Computed properties of HfTaW2Si4 (Pmmm)

HfTaW2Si4 was modelled from HfTaTi2Si4 (Pmm2; itself made from TiSi by substitution) by replacing Ti by W.

How was it computed?
VASP relaxed the cell in PBEsol, with PBE PAW potentials (Si, Hf_pv, Ta_pv, W_sv), a 500 eV cutoff, Gaussian smearing of 0.1 eV. A copy was also relaxed with the machine-learned potential PET-MAD-S 1.6.

Computing times, on virtual CPUs of a shared server
Method | k-points | One run
PBEsol (VASP) | 10×5×8 | 2.9 min on 2 CPUs
r2SCAN (VASP) | 10×5×8 | 5.3 min on 2 CPUs
PET-MAD-S 1.6 | n/a | under 1 s on 1 CPU
One run is the wall time to compute the 8-atom cell from scratch, at fixed geometry with those k-points, plus any analysis of its bands, orbitals and charges, which differs between methods.

A machine-learned potential finds that this structure, once disturbed, distorts and gains at least 260 meV per atom. The density of states is a broadened average over interpolated bands, and can be 20% or more from the value at the Fermi level itself.

What does the calculation predict?
Method | Formation energy (eV/atom) | Volume per atom (Å³) | Density of states at E_F (states/eV per atom)
PBEsol | −0.144 | 15.18 | 0.49
PET-MAD-S 1.6 | −0.034 | 15.53 | n/a

It has no band gap in PBEsol, and the states at the Fermi level are mainly W d and Ta d.

What is known of its stability?
At 0 K, PET-MAD-S 1.6 finds it unstable, with imaginary vibration at the zone centre (down to 128i cm⁻¹).

Where are the atoms?
{"space_group": "Pmmm (No. 47)", "abc_angstrom": [3.443, 4.605, 7.658], "angles": [90, 90, 90], "sites": [["Si", "2q", 0, 0, 0.2486], ["Si", "2t", 0.5, 0.5, 0.2581], ["W", "1g", 0, 0.5, 0.5], ["W", "1b", 0.5, 0, 0], ["Hf", "1e", 0, 0.5, 0], ["Ta", "1d", 0.5, 0, 0.5]]}